Relaxed structures: Na4Ag4Se2TeS

A uniaxial stress strained Na4Ag4Se2TeS along [100]. Positive strain is tensile. Indices refer to the conventional cell of the ordered crystal (I4mm). On the tetragonal axes of the simpler crystal in which S and Te aren't told apart, [100] is of the type <110>. The atoms and the rest of the lattice relaxed, so that the only stress is the imposed one.

Na4Ag4Se2TeS (I4mm), -0.8% uniaxial strain along [100], relaxed in LDA (GPAW):
{"group": "Imm2", "cell": {"a": 5.851, "b": 5.916, "c": 14.223}, "sites": [["Ag", "8e", 0.2467, 0.2537, 0.2498], ["Na", "2a", 0, 0, 0.4212], ["Na", "2a", 0, 0, 0.9207], ["Na", "2b", 0, 0.5, 0.089], ["Na", "2b", 0, 0.5, 0.5738], ["S", "2b", 0, 0.5, 0.3676], ["Se", "2a", 0, 0, 0.1248], ["Se", "2a", 0, 0, 0.6247], ["Te", "2b", 0, 0.5, 0.879]]}

Na4Ag4Se2TeS (I4mm), +0.8% uniaxial strain along [100], relaxed in LDA (GPAW):
{"group": "Imm2", "cell": {"a": 5.88, "b": 5.946, "c": 14.156}, "sites": [["Ag", "8e", 0.2465, 0.2541, 0.2501], ["Na", "2a", 0, 0, 0.0793], ["Na", "2a", 0, 0, 0.5796], ["Na", "2b", 0, 0.5, 0.4107], ["Na", "2b", 0, 0.5, 0.9261], ["S", "2b", 0, 0.5, 0.1326], ["Se", "2a", 0, 0, 0.3749], ["Se", "2a", 0, 0, 0.8751], ["Te", "2b", 0, 0.5, 0.6213]]}

Na4Ag4Se2TeS (I4mm), +1.6% uniaxial strain along [100], relaxed in LDA (GPAW):
{"group": "Imm2", "cell": {"a": 5.865, "b": 5.993, "c": 14.122}, "sites": [["Ag", "8e", 0.2466, 0.2547, 0.2501], ["Na", "2a", 0, 0, 0.0794], ["Na", "2a", 0, 0, 0.5798], ["Na", "2b", 0, 0.5, 0.4106], ["Na", "2b", 0, 0.5, 0.9259], ["S", "2b", 0, 0.5, 0.1326], ["Se", "2a", 0, 0, 0.3745], ["Se", "2a", 0, 0, 0.875], ["Te", "2b", 0, 0.5, 0.6216]]}

Na4Ag4Se2TeS (I4mm), +1.6% uniaxial strain along [100], other dimensions held, relaxed in LDA (GPAW):
{"group": "Imm2", "cell": {"a": 5.898, "b": 5.993, "c": 14.185}, "sites": [["Ag", "8e", 0.2461, 0.2549, 0.2501], ["Na", "2a", 0, 0, 0.0794], ["Na", "2a", 0, 0, 0.5798], ["Na", "2b", 0, 0.5, 0.4109], ["Na", "2b", 0, 0.5, 0.9252], ["S", "2b", 0, 0.5, 0.1332], ["Se", "2a", 0, 0, 0.374], ["Se", "2a", 0, 0, 0.8744], ["Te", "2b", 0, 0.5, 0.6225]]}
